Relaxed structures: Hf3ZrTiN5

In Hf3ZrTiN5, one N atom in 20 (site 2 of 5) was replaced by S or Se. All runs used one cell of 40 atoms, in which the atoms and the lattice relaxed.

S substituting for N (site 2 of 5) in Hf3ZrTiN5 (R3m), 1 in 20, relaxed in r2SCAN:
{"group": "R3m", "cell": {"a": 6.404, "c": 39.126}, "sites": [["Hf", "3a", 0, 0, 0.097], ["Hf", "3a", 0, 0, 0.3024], ["Hf", "3a", 0, 0, 0.901], ["Hf", "9b", 0, 0.5, 0.097], ["Hf", "9b", 0.024, 0.512, 0.8978], ["Hf", "9b", 0.1762, 0.3524, 0.6395], ["N", "3a", 0, 0, 0.0057], ["N", "3a", 0, 0, 0.1973], ["N", "3a", 0, 0, 0.3984], ["N", "3a", 0, 0, 0.7964], ["N", "9b", 0.0012, 0.5006, 0.3984], ["N", "9b", 0.0022, 0.5011, 0.0027], ["N", "9b", 0.0023, 0.5011, 0.6022], ["N", "9b", 0.1671, 0.3342, 0.1294], ["N", "9b", 0.1674, 0.3349, 0.5344], ["S", "3a", 0, 0, 0.6016], ["Ti", "3a", 0, 0, 0.7005], ["Ti", "9b", 0.167, 0.334, 0.0334], ["Zr", "3a", 0, 0, 0.499], ["Zr", "9b", 0.1673, 0.3346, 0.832]]}

S substituting for N (site 2 of 5) in Hf3ZrTiN5 (R3m), 1 in 20, relaxed in PBEsol:
{"group": "R3m", "cell": {"a": 6.362, "c": 38.867}, "sites": [["Hf", "3a", 0, 0, 0.097], ["Hf", "3a", 0, 0, 0.3024], ["Hf", "3a", 0, 0, 0.901], ["Hf", "9b", 0, 0.5, 0.0971], ["Hf", "9b", 0.0215, 0.5107, 0.8979], ["Hf", "9b", 0.1758, 0.3517, 0.6393], ["N", "3a", 0, 0, 0.0059], ["N", "3a", 0, 0, 0.1975], ["N", "3a", 0, 0, 0.3981], ["N", "3a", 0, 0, 0.7966], ["N", "9b", 0.0011, 0.5006, 0.398], ["N", "9b", 0.0013, 0.5007, 0.6021], ["N", "9b", 0.0023, 0.5011, 0.0031], ["N", "9b", 0.167, 0.334, 0.1298], ["N", "9b", 0.1674, 0.3349, 0.534], ["S", "3a", 0, 0, 0.6017], ["Ti", "3a", 0, 0, 0.7006], ["Ti", "9b", 0.1677, 0.3353, 0.0336], ["Zr", "3a", 0, 0, 0.4989], ["Zr", "9b", 0.1668, 0.3336, 0.8319]]}

Se substituting for N (site 2 of 5) in Hf3ZrTiN5 (R3m), 1 in 20, relaxed in r2SCAN:
{"group": "R3m", "cell": {"a": 6.424, "c": 39.283}, "sites": [["Hf", "3a", 0, 0, 0.0986], ["Hf", "3a", 0, 0, 0.698], ["Hf", "3a", 0, 0, 0.903], ["Hf", "9b", 0.0255, 0.5128, 0.6926], ["Hf", "9b", 0.1668, 0.3336, 0.2363], ["Hf", "9b", 0.1822, 0.3644, 0.4367], ["N", "3a", 0, 0, 0.2037], ["N", "3a", 0, 0, 0.6013], ["N", "3a", 0, 0, 0.8045], ["N", "3a", 0, 0, 0.9926], ["N", "9b", 0.0007, 0.5004, 0.204], ["N", "9b", 0.0017, 0.5009, 0.7992], ["N", "9b", 0.1678, 0.3355, 0.9347], ["N", "9b", 0.1679, 0.3357, 0.7311], ["N", "9b", 0.1679, 0.3358, 0.3304], ["Se", "3a", 0, 0, 0.3985], ["Ti", "3a", 0, 0, 0.2989], ["Ti", "9b", 0.0002, 0.5001, 0.2997], ["Zr", "3a", 0, 0, 0.5013], ["Zr", "9b", 0.001, 0.5005, 0.5017]]}

Se substituting for N (site 2 of 5) in Hf3ZrTiN5 (R3m), 1 in 20, relaxed in PBEsol:
{"group": "R3m", "cell": {"a": 6.381, "c": 39.019}, "sites": [["Hf", "3a", 0, 0, 0.4014], ["Hf", "3a", 0, 0, 0.597], ["Hf", "3a", 0, 0, 0.802], ["Hf", "9b", 0.0002, 0.5001, 0.5971], ["Hf", "9b", 0.0287, 0.5143, 0.3966], ["Hf", "9b", 0.1789, 0.3579, 0.1406], ["N", "3a", 0, 0, 0.2964], ["N", "3a", 0, 0, 0.5074], ["N", "3a", 0, 0, 0.6958], ["N", "3a", 0, 0, 0.8984], ["N", "9b", 0.0016, 0.5008, 0.1021], ["N", "9b", 0.0021, 0.5011, 0.8983], ["N", "9b", 0.0027, 0.5013, 0.5033], ["N", "9b", 0.1671, 0.3342, 0.6296], ["N", "9b", 0.1674, 0.3349, 0.0338], ["Se", "3a", 0, 0, 0.1016], ["Ti", "3a", 0, 0, 0.2011], ["Ti", "9b", 0.1675, 0.335, 0.5339], ["Zr", "3a", 0, 0, 0.9986], ["Zr", "9b", 0.1669, 0.3337, 0.3315]]}
